Trigonal TiRe3Se5Te3 from first principles

TiRe3Se5Te3 was derived from TiPt3Se5Te3 (P3m1; itself made from PtSe2 by substitution) by replacing Pt by Re.

The geometry is from rev-vdW-DF2 (VASP, 450 eV cutoff) under symmetry constraints.

Computing times, on virtual CPUs of a shared Intel Xeon server
Method | k-points | One run
rev-vdW-DF2 (VASP) | 10×10×2 | 3.9 min on 16 CPUs
MS-B86bl (VASP) | 10×10×2 | 11 min on 4 CPUs
One run is the wall time to compute the 12-atom cell from scratch, at fixed geometry with those k-points, plus any analysis of its bands, orbitals and charges, which differs between methods.

The cell's proportions changed by 35% as it relaxed. A machine-learned potential finds that this structure, once disturbed, distorts and gains at least 265 meV per atom. The density of states is a broadened average over interpolated bands, and can be 20% or more from the value at the Fermi level itself. The spins were started parallel, and another order may lie lower.

The crystal is trigonal (P3m1). Its primitive cell in POSCAR format:
TiRe3Se5Te3
1.0
3.4033 0 0
-1.7017 2.9474 0
0 0 26.4286
Ti Se Te Re
1 5 3 3
Direct
0 0 0.2445
0.6667 0.3333 0.1858
0.3333 0.6667 0.0767
0.6667 0.3333 0.4402
0.6667 0.3333 0.6725
0.3333 0.6667 0.5628
0.3333 0.6667 0.3177
0.6667 0.3333 0.9421
0.3333 0.6667 0.807
0 0 0.0175
0 0 0.5013
0 0 0.7319

Method | Formation energy (eV/atom) | Spin moment per atom (μB) | Volume per atom (Å³) | Density of states within 0.4 eV of E_F (states/eV per atom)
rev-vdW-DF2 | −0.127 | 0.06 | 22.09 | 0.83

It has no band gap in rev-vdW-DF2, and the states at the Fermi level are mainly Re d. The hybrid HSE06 in the program VASP has no result, as it failed a test of convergence.